Relaxed structures: V3B2

In V3B2, every V atom was replaced by Nb, Mo or Ta. Each began in the structure of V3B2, and the atoms and the lattice relaxed within its symmetry.

V3B2 (P4/mbm), relaxed in AM05 (VASP):
{"group": "P4/mbm", "cell": {"a": 5.679, "c": 2.982}, "sites": [["B", "4g", 0.1114, 0.3886, 0], ["V", "2a", 0, 0, 0], ["V", "4h", 0.1782, 0.6782, 0.5]]}

V3B2 (P4/mbm), relaxed in SOGGA (VASP):
{"group": "P4/mbm", "cell": {"a": 5.673, "c": 2.979}, "sites": [["B", "4g", 0.1117, 0.3883, 0], ["V", "2a", 0, 0, 0], ["V", "4h", 0.1781, 0.6781, 0.5]]}

V3B2 (P4/mbm), relaxed in r2SCAN+D3(BJ)+SOC (our DFT code):
{"group": "P4/mbm", "cell": {"a": 5.673, "c": 2.99}, "sites": [["B", "4g", 0.1108, 0.3892, 0], ["V", "2a", 0, 0, 0], ["V", "4h", 0.1783, 0.6783, 0.5]]}

Nb3B2 (P4/mbm), relaxed in AM05 (VASP):
{"group": "P4/mbm", "cell": {"a": 6.182, "c": 3.276}, "sites": [["B", "4g", 0.1061, 0.3939, 0], ["Nb", "2a", 0, 0, 0], ["Nb", "4h", 0.1783, 0.6783, 0.5]]}

Nb3B2 (P4/mbm), relaxed in r2SCAN+D3(BJ)+SOC (our DFT code):
{"group": "P4/mbm", "cell": {"a": 6.179, "c": 3.278}, "sites": [["B", "4g", 0.1054, 0.3946, 0], ["Nb", "2a", 0, 0, 0], ["Nb", "4h", 0.1787, 0.6787, 0.5]]}

Mo3B2 (P4/mbm), relaxed in AM05 (VASP):
{"group": "P4/mbm", "cell": {"a": 5.974, "c": 3.117}, "sites": [["B", "4g", 0.1137, 0.3863, 0], ["Mo", "2a", 0, 0, 0], ["Mo", "4h", 0.1725, 0.6725, 0.5]]}

Mo3B2 (P4/mbm), relaxed in SOGGA (VASP):
{"group": "P4/mbm", "cell": {"a": 5.976, "c": 3.118}, "sites": [["B", "4g", 0.1139, 0.3861, 0], ["Mo", "2a", 0, 0, 0], ["Mo", "4h", 0.1725, 0.6725, 0.5]]}

Mo3B2 (P4/mbm), relaxed in r2SCAN+D3(BJ)+SOC (our DFT code):
{"group": "P4/mbm", "cell": {"a": 5.988, "c": 3.131}, "sites": [["B", "4g", 0.1125, 0.3875, 0], ["Mo", "2a", 0, 0, 0], ["Mo", "4h", 0.1729, 0.6729, 0.5]]}

Ta3B2 (P4/mbm), relaxed in AM05 (VASP):
{"group": "P4/mbm", "cell": {"a": 6.151, "c": 3.264}, "sites": [["B", "4g", 0.1088, 0.3912, 0], ["Ta", "2a", 0, 0, 0], ["Ta", "4h", 0.1771, 0.6771, 0.5]]}

Ta3B2 (P4/mbm), relaxed in SOGGA (VASP):
{"group": "P4/mbm", "cell": {"a": 6.151, "c": 3.264}, "sites": [["B", "4g", 0.109, 0.391, 0], ["Ta", "2a", 0, 0, 0], ["Ta", "4h", 0.1771, 0.6771, 0.5]]}

Ta3B2 (P4/mbm), relaxed in r2SCAN+D3(BJ)+SOC (our DFT code):
{"group": "P4/mbm", "cell": {"a": 6.157, "c": 3.273}, "sites": [["B", "4g", 0.1086, 0.3914, 0], ["Ta", "2a", 0, 0, 0], ["Ta", "4h", 0.1769, 0.6769, 0.5]]}

Nb3B2 (P4/mbm), held on the lattice of V3B2, relaxed in r2SCAN (our DFT code):
{"group": "P4/mbm", "cell": {"a": 5.701, "c": 3.007}, "sites": [["B", "4g", 0.1052, 0.3948, 0], ["Nb", "2a", 0, 0, 0], ["Nb", "4h", 0.1809, 0.6809, 0.5]]}

Nb3B2 (P4/mbm), held on the lattice of V3B2, relaxed in PBEsol (our DFT code):
{"group": "P4/mbm", "cell": {"a": 5.677, "c": 2.985}, "sites": [["B", "4g", 0.1055, 0.3945, 0], ["Nb", "2a", 0, 0, 0], ["Nb", "4h", 0.1809, 0.6809, 0.5]]}

Nb3B2 (P4/mbm), held on the lattice of V3B2, relaxed in AM05 (VASP):
{"group": "P4/mbm", "cell": {"a": 5.679, "c": 2.982}, "sites": [["B", "4g", 0.1057, 0.3943, 0], ["Nb", "2a", 0, 0, 0], ["Nb", "4h", 0.1803, 0.6803, 0.5]]}

Nb3B2 (P4/mbm), held on the lattice of V3B2, relaxed in SOGGA (VASP):
{"group": "P4/mbm", "cell": {"a": 5.673, "c": 2.979}, "sites": [["B", "4g", 0.1059, 0.3941, 0], ["Nb", "2a", 0, 0, 0], ["Nb", "4h", 0.1807, 0.6807, 0.5]]}

Nb3B2 (P4/mbm), held on the lattice of V3B2, relaxed in r2SCAN+D3(BJ)+SOC (our DFT code):
{"group": "P4/mbm", "cell": {"a": 5.673, "c": 2.99}, "sites": [["B", "4g", 0.1051, 0.3949, 0], ["Nb", "2a", 0, 0, 0], ["Nb", "4h", 0.181, 0.681, 0.5]]}
